Relaxed structures: Nb6MoMn

In Nb6MoMn, a fraction x of the Nb atoms was replaced by V. Every composition used one cell of 8 atoms with 6 of these sites, and the atoms and the lattice relaxed.

Nb5VMoMn (Amm2), relaxed in PBEsol (Quantum ESPRESSO):
{"group": "Amm2", "cell": {"a": 3.15, "b": 6.295, "c": 12.727}, "sites": [["Mn", "2a", 0, 0, 0.5011], ["Mo", "2a", 0, 0, 0.9992], ["Nb", "2a", 0, 0, 0.2508], ["Nb", "4e", 0.5, 0.2403, 0.6213], ["Nb", "4e", 0.5, 0.2499, 0.8785], ["V", "2a", 0, 0, 0.7491]]}

Nb2V4MoMn (Cmmm), relaxed in PBEsol (Quantum ESPRESSO):
{"group": "Cmmm", "cell": {"a": 6.021, "b": 12.343, "c": 3.014}, "sites": [["Mn", "2b", 0, 0.5, 0], ["Mo", "2a", 0, 0, 0], ["Nb", "4i", 0, 0.2514, 0], ["V", "8q", 0.244, 0.3833, 0.5]]}

NbV5MoMn (Amm2), relaxed in PBEsol (Quantum ESPRESSO):
{"group": "Amm2", "cell": {"a": 2.979, "b": 5.969, "c": 12.076}, "sites": [["Mn", "2a", 0, 0, 0.4981], ["Mo", "2a", 0, 0, 0.0014], ["Nb", "2a", 0, 0, 0.7485], ["V", "2a", 0, 0, 0.2515], ["V", "4e", 0.5, 0.2366, 0.38], ["V", "4e", 0.5, 0.2496, 0.1202]]}

V6MoMn (Cmmm), relaxed in PBEsol (Quantum ESPRESSO):
{"group": "Cmmm", "cell": {"a": 5.891, "b": 11.84, "c": 2.941}, "sites": [["Mn", "2b", 0, 0.5, 0], ["Mo", "2a", 0, 0, 0], ["V", "4i", 0, 0.2517, 0], ["V", "8q", 0.243, 0.3766, 0.5]]}
